Fe7Co4Ni3 (P4mm)

The starting structure is that of CoFe (Pm-3m), with 3/7 of the Co replaced by Ni in one ordered arrangement.

VASP relaxed the cell in PBEsol, with PBE PAW potentials (Fe, Co, Ni), a 450 eV cutoff, Gaussian smearing of 0.1 eV. A copy was also relaxed with the machine-learned potential MACE-MPA-0.

Computing times, on virtual CPUs of a shared server
Method | k-points | One run
PBEsol (VASP) | 11×11×2 | 3.9 min on 12 CPUs
MACE-MPA-0 | n/a | under 1 s on 1 CPU
One run is the wall time to compute the 14-atom cell from scratch, at fixed geometry with those k-points, plus any analysis of its bands, orbitals and charges, which differs between methods.

A machine-learned potential finds that this structure, once disturbed, distorts and gains at least 5 meV per atom. The spins were started parallel, and another order may lie lower.

data_Fe7Co4Ni3
_symmetry_space_group_name_H-M 'P4mm'
_symmetry_Int_Tables_number 99
_cell_length_a 2.862
_cell_length_b 2.862
_cell_length_c 18.746
_cell_angle_alpha 90
_cell_angle_beta 90
_cell_angle_gamma 90
loop_
_atom_site_label
_atom_site_fract_x
_atom_site_fract_y
_atom_site_fract_z
Fe1 0 0 0.9994
Fe2 0 0 0.1405
Fe3 0 0 0.2841
Fe4 0 0 0.4292
Fe5 0 0 0.5727
Fe6 0 0 0.7159
Fe7 0 0 0.858
Co1 0.5 0.5 0.2113
Co2 0.5 0.5 0.3567
Co3 0.5 0.5 0.5022
Co4 0.5 0.5 0.7869
Ni1 0.5 0.5 0.0691
Ni2 0.5 0.5 0.6443
Ni3 0.5 0.5 0.9296

At 0 K, MACE-MPA-0 finds no imaginary vibration in a supercell of 56 atoms. In PBEsol it is unstable against its elements.

Formation energy (eV/atom): PBEsol gives 0.032, MACE-MPA-0 gives −0.002
Spin moment per atom (μB): PBEsol gives 1.98
Volume per atom (Å³): PBEsol gives 10.97, MACE-MPA-0 gives 11.71
Bulk modulus (GPa): MACE-MPA-0 gives 186

It has no band gap in PBEsol, and the states at the Fermi level are mainly Fe d and Ni d. PBEsol in the program Quantum ESPRESSO has no result, as it failed a test of convergence.